Crystal record: B7NAs6 (R3)

B7NAs6 was modelled from Al7NAs6 (R3; itself made from AlAs by substitution) by replacing Al by B.

Method
Our DFT code relaxed the cell in r2SCAN, with our DFT code's soft PAW datasets, plane waves to 500 eV, Gaussian smearing of 0.02 eV. That geometry also served for G0W0@r2SCAN (VASP). A copy was also relaxed with PBEsol (our DFT code).

Computing times, on virtual CPUs of a shared Intel Xeon server
Method | k-points | One run
r2SCAN (our DFT code) | 4×4×4 | 1.7 min on 1 CPU
r2SCAN (VASP) | 4×4×4 | not given
PBEsol (our DFT code) | 4×4×4 | 60 s on 1 CPU
r2SCAN+D3(BJ)-ATM (our DFT code) | 4×4×4 | 53 s on 1 CPU
HSE06 (our DFT code) | 2×2×2 | 58 s on 1 CPU
HISS (our DFT code) | 2×2×2 | 74 s on 1 CPU
G0W0@r2SCAN (VASP) | 3×3×3 | not given
evGW0@PBEsol (VASP) | 2×2×2 | not given
One run is the wall time to compute the 14-atom cell from scratch, at fixed geometry with those k-points, plus any analysis of its bands, orbitals and charges, which differs between methods.

The G0W0@r2SCAN k-mesh misses a band edge, which was reached by a step of 0.12 eV along the r2SCAN bands. A review of the runs doubts the band gap from PBEsol (our DFT code), as the k-points may have missed a band edge, or a crossing of bands.

Structure
data_B7NAs6
_symmetry_space_group_name_H-M 'R3'
_symmetry_Int_Tables_number 146
_cell_length_a 8.643
_cell_length_b 8.643
_cell_length_c 8.012
_cell_angle_alpha 90
_cell_angle_beta 90
_cell_angle_gamma 120
loop_
_atom_site_label
_atom_site_fract_x
_atom_site_fract_y
_atom_site_fract_z
N1 0 0 0.753
B1 0 0 0.9567
B2 0.469 0.1728 0.0183
B3 0.2371 0.1849 0.3287
As1 0.2426 0.1896 0.0739
As2 0.0945 0.4808 0.0926

Properties
Property | Method and value
Band gap (eV) | r2SCAN gives 1.79, G0W0@r2SCAN gives 2.32, PBEsol gives 1.55
Formation energy (eV/atom) | r2SCAN gives −0.069, PBEsol gives −0.035
Volume per atom (Å³) | r2SCAN gives 12.34, PBEsol gives 12.20
Mean static permittivity | PBEsol gives 10.4
Bulk modulus (GPa) | PBEsol gives 157
Harmonic-mean electron mass (m_e) | r2SCAN gives 0.301

In r2SCAN the gap is indirect; the valence edge is mainly B p and As p. The self-consistent evGW0@PBEsol in the program VASP gives a band gap of 2.15 eV.

Stability
At 0 K, PBEsol finds no imaginary vibration at the zone centre.